Computed properties of Co4ZrTiSi4 (Pmmn)

This crystal was modelled from Co2ZrSi2 (I4/mmm) by making a 2 + 2 superlattice of Zr and Ti (100) planes.

We optimised the atoms and lattice with plane-wave r2SCAN in VASP, keeping the symmetry. For comparison we relaxed it with PBEsol (VASP), the machine-learned potential PET-OMat-S and BEEF-vdW (VASP).

Computing times, on virtual CPUs of a shared Intel Xeon server
Method | k-points | One run
r2SCAN (VASP) | 9×5×4 | 3.6 min on 16 CPUs
PBEsol (VASP) | 9×5×4 | 2.5 min on 6 CPUs
BEEF-vdW (VASP) | 9×5×4 | 3.1 min on 6 CPUs
PET-OMat-S | n/a | under 1 s on 1 CPU
One run is the wall time to compute the 20-atom cell from scratch, at fixed geometry with those k-points, plus any analysis of its bands, orbitals and charges, which differs between methods.

The properties listed below are for a state with no moment on Co. BEEF-vdW is a GGA with nonlocal correlation for dispersion forces, fitted with surface chemistry in mind. The density of states is a broadened average over interpolated bands, and can be 20% or more from the value at the Fermi level itself.

{"space_group": "Pmmn (No. 59, origin choice 1)", "abc_angstrom": [3.675, 9.58, 7.343], "angles": [90, 90, 90], "sites": [["Si", "4e", 0, 0.3795, 0.6199], ["Si", "4e", 0, 0.3784, 0.1302], ["Co", "4e", 0, 0.2479, 0.3757], ["Co", "4e", 0, 0.2516, 0.8743], ["Ti", "2a", 0, 0, 0.6265], ["Zr", "2a", 0, 0, 0.1237]]}

At 0 K, PET-OMat-S finds no imaginary vibration in a supercell of 40 atoms.

Formation energy (eV/atom): r2SCAN gives −0.666, PBEsol gives −0.792, PET-OMat-S gives −0.706, BEEF-vdW gives −0.672
Volume per atom (Å³): r2SCAN gives 12.93, PBEsol gives 12.81, PET-OMat-S gives 13.22, BEEF-vdW gives 13.20
Bulk modulus (GPa): PET-OMat-S gives 173
Density of states within 0.4 eV of E_F (states/eV per atom): r2SCAN gives 0.52, PBEsol gives 0.60, BEEF-vdW gives 0.63

It has no band gap in r2SCAN, and the states at the Fermi level are mainly Co d and Ti d.